Relaxed structures: ZrAs

One point defect at a time was put into ZrAs: As vacancy (site 2 of 2); Zr vacancy. The perfect cell has 32 atoms. Its lattice was held, and the atoms relaxed.

A neutral As vacancy (site 2 of 2) in ZrAs (P63/mmc), 32-atom cell, relaxed in PBE (Quantum ESPRESSO):
{"group": "P-6m2", "cell": {"a": 7.666, "c": 12.956}, "sites": [["As", "1c", "1/3", "2/3", 0], ["As", "2g", 0, 0, 0.2462], ["As", "3j", 0.3347, 0.1674, 0], ["As", "3k", 0.1663, 0.3326, 0.5], ["As", "6n", 0.5012, 0.0023, 0.2529], ["Zr", "2h", "1/3", "2/3", 0.3665], ["Zr", "2i", "2/3", "1/3", 0.1344], ["Zr", "6n", 0.1681, 0.3362, 0.1329], ["Zr", "6n", 0.3189, 0.1594, 0.3655]]}

A neutral Zr vacancy in ZrAs (P63/mmc), 32-atom cell, relaxed in PBE (Quantum ESPRESSO):
{"group": "P3m1", "cell": {"a": 7.666, "c": 12.956}, "sites": [["As", "1a", 0, 0, 0.75], ["As", "1b", "1/3", "2/3", 0.502], ["As", "1b", "1/3", "2/3", 0.9995], ["As", "1c", "2/3", "1/3", 0.2495], ["As", "3d", 0.1654, 0.3309, 0.2482], ["As", "3d", 0.318, 0.159, 0.0071], ["As", "3d", 0.3338, 0.1669, 0.4977], ["As", "3d", 0.501, 0.0021, 0.7509], ["Zr", "1a", 0, 0, 0.3774], ["Zr", "1c", "2/3", "1/3", 0.618], ["Zr", "1c", "2/3", "1/3", 0.8849], ["Zr", "3d", 0.0078, 0.5039, 0.3802], ["Zr", "3d", 0.1657, 0.3314, 0.883], ["Zr", "3d", 0.1659, 0.3318, 0.6172], ["Zr", "3d", 0.5005, 0.0009, 0.1166]]}
